Relaxed structures: Ti4FeZn

In Ti4FeZn, every Ti atom was replaced by Sc, V, Hf or Ta. Each began in the structure of Ti4FeZn, and the atoms and the lattice relaxed within its symmetry.

Ti4FeZn (P4/mmm), relaxed in HSE06:
{"group": "P4/mmm", "cell": {"a": 2.961, "c": 10.299}, "sites": [["Fe", "1a", 0, 0, 0], ["Ti", "2g", 0, 0, 0.3227], ["Ti", "2h", 0.5, 0.5, 0.1419], ["Zn", "1d", 0.5, 0.5, 0.5]]}

Sc4FeZn (P4/mmm), relaxed in HSE06:
{"group": "P4/mmm", "cell": {"a": 3.225, "c": 11.428}, "sites": [["Fe", "1a", 0, 0, 0], ["Sc", "2g", 0, 0, 0.3531], ["Sc", "2h", 0.5, 0.5, 0.1277], ["Zn", "1d", 0.5, 0.5, 0.5]]}

Hf4FeZn (P4/mmm), relaxed in HSE06:
{"group": "P4/mmm", "cell": {"a": 3.19, "c": 11.063}, "sites": [["Fe", "1a", 0, 0, 0], ["Hf", "2g", 0, 0, 0.3306], ["Hf", "2h", 0.5, 0.5, 0.1416], ["Zn", "1d", 0.5, 0.5, 0.5]]}

Ta4FeZn (P4/mmm), unstable to distortion according to a learned potential, relaxed in HSE06:
{"group": "P4/mmm", "cell": {"a": 2.85, "c": 11.938}, "sites": [["Fe", "1a", 0, 0, 0], ["Ta", "2g", 0, 0, 0.3342], ["Ta", "2h", 0.5, 0.5, 0.1378], ["Zn", "1d", 0.5, 0.5, 0.5]]}

Sc4FeZn (P4/mmm), held on the lattice of Ti4FeZn, relaxed in PBEsol:
{"group": "P4/mmm", "cell": {"a": 2.933, "c": 10.243}, "sites": [["Fe", "1a", 0, 0, 0], ["Sc", "2g", 0, 0, 0.3414], ["Sc", "2h", 0.5, 0.5, 0.1355], ["Zn", "1d", 0.5, 0.5, 0.5]]}

Sc4FeZn (P4/mmm), held on the lattice of Ti4FeZn, relaxed in HSE06:
{"group": "P4/mmm", "cell": {"a": 2.961, "c": 10.299}, "sites": [["Fe", "1a", 0, 0, 0], ["Sc", "2g", 0, 0, 0.3467], ["Sc", "2h", 0.5, 0.5, 0.1337], ["Zn", "1d", 0.5, 0.5, 0.5]]}
